Orthorhombic YPd6Zn5 from first principles

The starting structure is a calculated one from the Alexandria database (agm006136395).

Structure relaxed by r2SCAN in our DFT code. Also run on that structure: the hybrid HSE06 (our DFT code). Relaxed separately: PBEsol (our DFT code) and the machine-learned potential PET-MAD-S 1.6.

Computing times, on virtual CPUs of a shared AMD EPYC server
Method | k-points | One run
r2SCAN (our DFT code) | 9×9×5 | 2.1 min on 1 CPU
r2SCAN (VASP) | 9×9×5 | not given
PBEsol (our DFT code) | 9×9×5 | 96 s on 1 CPU
HSE06 (our DFT code) | 9×9×5 | 50 s on 16 CPUs
PET-MAD-S 1.6 | n/a | under 1 s on 1 CPU
One run is the wall time to compute the 12-atom cell from scratch, at fixed geometry with those k-points, plus any analysis of its bands, orbitals and charges, which differs between methods.

HSE06 tends to make a metal's bands too wide and its moments too large, so a GGA is often nearer to measurement. The density of states is a broadened average over interpolated bands, and can be 20% or more from the value at the Fermi level itself.

Property | Method and value
Formation energy (eV/atom) | r2SCAN gives −0.627, PBEsol gives −0.607, PET-MAD-S 1.6 gives −0.639
Volume per atom (Å³) | r2SCAN gives 15.10, PBEsol gives 14.79, PET-MAD-S 1.6 gives 15.17
Bulk modulus (GPa) | PBEsol gives 147, PET-MAD-S 1.6 gives 121
Density of states within 0.4 eV of E_F (states/eV per atom) | r2SCAN gives 0.29, HSE06 gives 0.24, PBEsol gives 0.29
Shear modulus (GPa) | PBEsol gives 47, PET-MAD-S 1.6 gives 37
Debye temperature from elasticity (K) | PBEsol gives 298, PET-MAD-S 1.6 gives 267
Highest phonon at Γ (cm⁻¹) | PBEsol gives 213, PET-MAD-S 1.6 gives 207

It has no band gap in r2SCAN. It has none in HSE06 either.

At 0 K, PBEsol finds no imaginary vibration at the zone centre.

data_YPd6Zn5
_symmetry_space_group_name_H-M 'Cmmm'
_symmetry_Int_Tables_number 65
_cell_length_a 4.096
_cell_length_b 12.431
_cell_length_c 7.119
_cell_angle_alpha 90
_cell_angle_beta 90
_cell_angle_gamma 90
loop_
_atom_site_label
_atom_site_fract_x
_atom_site_fract_y
_atom_site_fract_z
Zn1 0 0 0.5
Zn2 0 0.321 0
Zn3 0 0.3358 0.5
Y1 0 0 0
Pd1 0 0.5 0.2715
Pd2 0 0.1707 0.2658